Relaxed structures: Sc4AsSb3

In Sc4AsSb3, one Sb atom in 12 (site 2 of 2) was replaced by Se or Sn. All runs used one cell of 32 atoms, in which the atoms and the lattice relaxed.

Sc4AsSb3 (Cmmm), relaxed in PBEsol:
{"group": "Cmmm", "cell": {"a": 8.102, "b": 11.418, "c": 4.021}, "sites": [["As", "2d", 0, 0, 0.5], ["Sb", "2c", 0, 0.5, 0.5], ["Sb", "4e", 0.25, 0.25, 0], ["Sc", "4g", 0.2354, 0, 0], ["Sc", "4j", 0, 0.2421, 0.5]]}

Se substituting for Sb (site 2 of 2) in Sc4AsSb3 (Cmmm), 1 in 12, relaxed in r2SCAN:
{"group": "C2/m", "cell": {"a": 14.095, "b": 16.245, "c": 8.159, "beta": 125.2}, "sites": [["As", "8j", 0.2486, 0.1243, 0.0003], ["Sb", "2b", 0, 0.5, 0], ["Sb", "2c", 0, 0, 0.5], ["Sb", "2d", 0, 0.5, 0.5], ["Sb", "4g", 0, 0.2498, 0], ["Sb", "4h", 0, 0.2472, 0.5], ["Sb", "8j", 0.2496, 0.1248, 0.499], ["Sc", "4i", 0.2469, 0, 0.2343], ["Sc", "4i", 0.25, 0.5, 0.2358], ["Sc", "8j", 0.0069, 0.1227, 0.7618], ["Sc", "8j", 0.0079, 0.3746, 0.7563], ["Sc", "8j", 0.2497, 0.2502, 0.7638], ["Se", "2a", 0, 0, 0]]}

Se substituting for Sb (site 2 of 2) in Sc4AsSb3 (Cmmm), 1 in 12, relaxed in PBEsol:
{"group": "C2/m", "cell": {"a": 13.912, "b": 16.015, "c": 8.061, "beta": 125.2}, "sites": [["As", "8j", 0.2487, 0.1244, 0.0001], ["Sb", "2b", 0, 0.5, 0], ["Sb", "2c", 0, 0, 0.5], ["Sb", "2d", 0, 0.5, 0.5], ["Sb", "4g", 0, 0.25, 0], ["Sb", "4h", 0, 0.2465, 0.5], ["Sb", "8j", 0.25, 0.375, 0.5002], ["Sc", "4i", 0.2458, 0, 0.2326], ["Sc", "4i", 0.25, 0.5, 0.2349], ["Sc", "8j", 0.007, 0.1219, 0.7636], ["Sc", "8j", 0.0085, 0.3744, 0.7563], ["Sc", "8j", 0.2497, 0.2502, 0.7648], ["Se", "2a", 0, 0, 0]]}

Sn substituting for Sb (site 2 of 2) in Sc4AsSb3 (Cmmm), 1 in 12, relaxed in r2SCAN:
{"group": "C2/m", "cell": {"a": 14.164, "b": 16.312, "c": 8.203, "beta": 125.25}, "sites": [["As", "8j", 0.2493, 0.3747, 0.9988], ["Sb", "2a", 0, 0, 0], ["Sb", "2b", 0, 0.5, 0], ["Sb", "2d", 0, 0.5, 0.5], ["Sb", "4g", 0, 0.2495, 0], ["Sb", "4h", 0, 0.25, 0.5], ["Sb", "8j", 0.2498, 0.1249, 0.4999], ["Sc", "4i", 0.2494, 0, 0.7641], ["Sc", "4i", 0.2499, 0, 0.2358], ["Sc", "8j", 0.0073, 0.3748, 0.7574], ["Sc", "8j", 0.0081, 0.1247, 0.7575], ["Sc", "8j", 0.2499, 0.2501, 0.7637], ["Sn", "2c", 0, 0, 0.5]]}

Sn substituting for Sb (site 2 of 2) in Sc4AsSb3 (Cmmm), 1 in 12, relaxed in PBEsol:
{"group": "C2/m", "cell": {"a": 13.98, "b": 16.087, "c": 8.102, "beta": 125.22}, "sites": [["As", "8j", 0.2493, 0.1253, 0.9991], ["Sb", "2a", 0, 0, 0], ["Sb", "2b", 0, 0.5, 0], ["Sb", "2c", 0, 0, 0.5], ["Sb", "4g", 0, 0.2503, 0], ["Sb", "4h", 0, 0.2502, 0.5], ["Sb", "8j", 0.2495, 0.3752, 0.4999], ["Sc", "4i", 0.2498, 0, 0.2341], ["Sc", "4i", 0.2499, 0.5, 0.2348], ["Sc", "8j", 0.0075, 0.1251, 0.7573], ["Sc", "8j", 0.0084, 0.3749, 0.7587], ["Sc", "8j", 0.2498, 0.25, 0.7643], ["Sn", "2d", 0, 0.5, 0.5]]}
